Relaxed structures: Zr2HgAl

The crystal structure of Zr2HgAl was changed from P4/mmm to I4/mmm, Cmmm or Amm2. The composition was held, and the atoms and the lattice relaxed within each structure's symmetry.

Zr2HgAl (P4/mmm), relaxed in BEEF-vdW (VASP):
{"group": "P4/mmm", "cell": {"a": 3.077, "c": 8.683}, "sites": [["Al", "1d", 0.5, 0.5, 0.5], ["Hg", "1c", 0.5, 0.5, 0], ["Zr", "2g", 0, 0, 0.2685]]}

Zr2HgAl (I4/mmm), relaxed in PBEsol (GPAW):
{"group": "I4/mmm", "cell": {"a": 4.301, "c": 8.466}, "sites": [["Al", "2b", 0, 0, 0.5], ["Hg", "2a", 0, 0, 0], ["Zr", "4d", 0, 0.5, 0.25]]}

Zr2HgAl (I4/mmm), relaxed in BEEF-vdW (VASP):
{"group": "I4/mmm", "cell": {"a": 4.389, "c": 8.552}, "sites": [["Al", "2b", 0, 0, 0.5], ["Hg", "2a", 0, 0, 0], ["Zr", "4d", 0, 0.5, 0.25]]}

Zr2HgAl (Cmmm), relaxed in PBEsol (GPAW):
{"group": "Cmmm", "cell": {"a": 5.958, "b": 8.444, "c": 3.122}, "sites": [["Al", "2d", 0, 0, 0.5], ["Hg", "2c", 0, 0.5, 0.5], ["Zr", "4e", 0.25, 0.25, 0]]}

Zr2HgAl (Cmmm), relaxed in BEEF-vdW (VASP):
{"group": "Cmmm", "cell": {"a": 6.108, "b": 8.549, "c": 3.161}, "sites": [["Al", "2d", 0, 0, 0.5], ["Hg", "2c", 0, 0.5, 0.5], ["Zr", "4e", 0.25, 0.25, 0]]}

Zr2HgAl (Amm2), relaxed in PBEsol (GPAW):
{"group": "Amm2", "cell": {"a": 4.272, "b": 3.362, "c": 11.297}, "sites": [["Al", "2b", 0.5, 0, 0.5918], ["Hg", "2a", 0, 0, 0.7341], ["Zr", "2a", 0, 0, 0.999], ["Zr", "2b", 0.5, 0, 0.3377]]}

Zr2HgAl (Amm2), relaxed in BEEF-vdW (VASP):
{"group": "Amm2", "cell": {"a": 4.34, "b": 3.381, "c": 11.56}, "sites": [["Al", "2b", 0.5, 0, 0.5914], ["Hg", "2a", 0, 0, 0.7331], ["Zr", "2a", 0, 0, 0.9974], ["Zr", "2b", 0.5, 0, 0.3406]]}
